Crystal record: Hf2SiN (Immm)

Hf2SiN was derived from Hf2TiN (Immm) by replacing Ti by Si.

Our DFT code relaxed the cell in PBEsol, with our DFT code's soft PAW datasets, plane waves to 420 eV, Gaussian smearing of 0.1 eV. A copy was also relaxed with the hybrid HSE06 (our DFT code), the machine-learned potential PET-OMat-S and r2SCAN (our DFT code).

Computing times, on virtual CPUs of a shared AMD EPYC server
Method | k-points | One run
PBEsol (our DFT code) | 12×12×12 | 46 s on 1 CPU
r2SCAN (our DFT code) | 12×12×12 | 47 s on 1 CPU
MN15-L (VASP) | 12×12×12 | not given
HSE06 (our DFT code) | 10×10×10 | 42 s on 6 CPUs
RPA@r2SCAN (VASP) | n/a | not given
PET-OMat-S | n/a | under 1 s on 1 CPU
One run is the wall time to compute the 4-atom cell from scratch, at fixed geometry with those k-points, plus any analysis of its bands, orbitals and charges, which differs between methods. The RPA's time for a cell covers about twenty starts of its program, on the primitive cell and several k-meshes, which count as one run.

A machine-learned potential finds that this structure, once disturbed, distorts and gains at least 78 meV per atom. The Fermi velocity is from interpolated bands, which at times puts it 10 to 20% too low. HSE06 tends to make a metal's bands too wide and its moments too large, so a GGA is often nearer to measurement. The density of states is a broadened average over interpolated bands, and can be 20% or more from the value at the Fermi level itself.

The crystal is orthorhombic (Immm). Its primitive cell in POSCAR format:
Hf2SiN
1.0
-3.2443 0 0
0 3.7506 0
1.6222 -1.8753 -4.8966
N Si Hf
1 1 2
Direct
0 0.5 0
0 0 0
0.6565 0.6565 0.313
0.3435 0.3435 0.687

Property | Method and value
Formation energy (eV/atom) | PBEsol gives −0.595, HSE06 gives −0.494, PET-OMat-S gives −0.470, r2SCAN gives −0.536
Volume per atom (Å³) | PBEsol gives 14.90, HSE06 gives 15.20, PET-OMat-S gives 15.31, r2SCAN gives 15.18
Bulk modulus (GPa) | PBEsol gives 158, r2SCAN gives 157
Density of states at E_F (states/eV per atom) | PBEsol gives 0.48, HSE06 gives 0.34, r2SCAN gives 0.42
Shear modulus (GPa) | PBEsol gives 44, r2SCAN gives 60
Debye temperature from elasticity (K) | PBEsol gives 273, r2SCAN gives 317
Highest phonon at Γ (cm⁻¹) | PBEsol gives 577, HSE06 gives 669, PET-OMat-S gives 549, r2SCAN gives 674
Mean Fermi velocity (10⁵ m/s) | PBEsol gives 4.2, HSE06 gives 5.7, r2SCAN gives 4.7

It has no band gap in PBEsol, and the states at the Fermi level are mainly Hf d. It has none in HSE06 either.

At 0 K, PBEsol finds it unstable, with imaginary vibration at the zone centre (down to 65i cm⁻¹). The RPA's numerical error is about 5 meV per atom in a crystal with a clear gap and 15 in one without, or at times three times that, so it doesn't resolve smaller differences. In RPA@r2SCAN (VASP), at the PBEsol geometry and so with some strain energy, this crystal's formation energy from the elements is −0.435 eV/atom.